Relaxed structures: HfSnS4

A uniaxial stress strained HfSnS4 along [001]. Positive strain is tensile. Indices refer to the conventional cell of the ordered crystal (C2/m). On the hexagonal axes of the simpler crystal in which Sn and Hf aren't told apart, [001] is of the type <10-10>. The atoms and the rest of the lattice relaxed, so that the only stress is the imposed one.

HfSnS4 (C2/m), -1.2% uniaxial strain along [001], relaxed in PBE+D3(BJ) (VASP):
{"group": "C2/m", "cell": {"a": 13.108, "b": 3.633, "c": 6.282, "beta": 117.29}, "sites": [["Hf", "2d", 0, 0.5, 0.5], ["S", "4i", 0.1262, 0, 0.4631], ["S", "4i", 0.1271, 0.5, 0.9569], ["Sn", "2a", 0, 0, 0]]}

HfSnS4 (C2/m), -2.4% uniaxial strain along [001], relaxed in PBE+D3(BJ) (VASP):
{"group": "C2/m", "cell": {"a": 13.086, "b": 3.643, "c": 6.206, "beta": 116.68}, "sites": [["Hf", "2d", 0, 0.5, 0.5], ["S", "4i", 0.1264, 0, 0.4628], ["S", "4i", 0.1274, 0.5, 0.9566], ["Sn", "2a", 0, 0, 0]]}

HfSnS4 (C2/m), -3.6% uniaxial strain along [001], relaxed in PBE+D3(BJ) (VASP):
{"group": "C2/m", "cell": {"a": 13.049, "b": 3.654, "c": 6.129, "beta": 116.02}, "sites": [["Hf", "2d", 0, 0.5, 0.5], ["S", "4i", 0.1266, 0, 0.4624], ["S", "4i", 0.1278, 0.5, 0.9562], ["Sn", "2a", 0, 0, 0]]}

HfSnS4 (C2/m), -3.6% uniaxial strain along [001], other dimensions held, relaxed in PBE+D3(BJ) (VASP):
{"group": "C2/m", "cell": {"a": 13.016, "b": 3.624, "c": 6.129, "beta": 116.94}, "sites": [["Hf", "2d", 0, 0.5, 0.5], ["S", "4i", 0.1283, 0, 0.4669], ["S", "4i", 0.1294, 0.5, 0.9608], ["Sn", "2a", 0, 0, 0]]}
